Relaxed structures: LiGdO2

Films of LiGdO2 were cut with (001) or (100) faces. Each has the bulk's composition, and bare surfaces. The in-plane lattice was held at the bulk's, and all atoms relaxed.

LiGdO2 (Pnma), spin-polarized, relaxed in PBEsol (VASP):
{"group": "Pnma", "cell": {"a": 11.283, "b": 3.407, "c": 5.293}, "sites": [["Gd", "4c", 0.1401, 0.75, 0.5474], ["Li", "4c", 0.0662, 0.25, 0.097], ["O", "4c", 0.0258, 0.25, 0.7439], ["O", "4c", 0.2035, 0.25, 0.305]]}

The (001) surface of LiGdO2 (Pnma), 7.9 Å film, spin-polarized, relaxed in PBEsol (VASP):
24
Lattice="11.2828 0 0 0 3.4074 0 0 0 20.4372" pbc="T T F"
Li 10.696 2.556 7.088
O 0.709 0.852 7.204
O 4.232 2.556 7.349
Gd 6.374 2.556 7.339
O 8.673 2.556 7.402
Gd 2.08 2.556 7.819
O 6.636 0.852 8.602
Gd 9.058 0.852 8.886
Li 4.263 2.556 9.263
O 2.627 0.852 9.425
O 10.597 2.556 9.472
Li 0.581 0.852 9.917
Li 6.223 0.852 10.52
O 8.268 0.852 11.012
O 4.955 2.556 10.965
Li 9.905 2.556 11.174
Gd 3.416 0.852 11.551
O 0.995 0.852 11.835
Gd 7.721 2.556 12.618
O 3.031 2.556 13.036
Gd 0.733 2.556 13.099
O 9.873 2.556 13.088
O 6.351 0.852 13.233
Li 5.055 2.556 13.349

The (100) surface of LiGdO2 (Pnma), 11.3 Å film, spin-polarized, relaxed in PBEsol (VASP):
16
Lattice="3.4074 0 0 0 5.2929 0 0 0 23.2322" pbc="T T F"
O 0.852 0.978 6.583
Gd 2.556 5.193 7.261
Li 0.852 2.165 7.998
O 0.852 3.98 8.524
O 2.556 1.26 9.073
Li 2.556 3.156 9.506
Gd 0.852 0.207 10.378
O 2.556 4.232 11.094
O 0.852 1.585 12.138
Gd 2.556 2.853 12.854
Li 0.852 0.51 13.727
O 0.852 3.907 14.159
O 2.556 1.334 14.708
Li 2.556 4.812 15.234
Gd 0.852 2.547 15.972
O 2.556 3.625 16.649
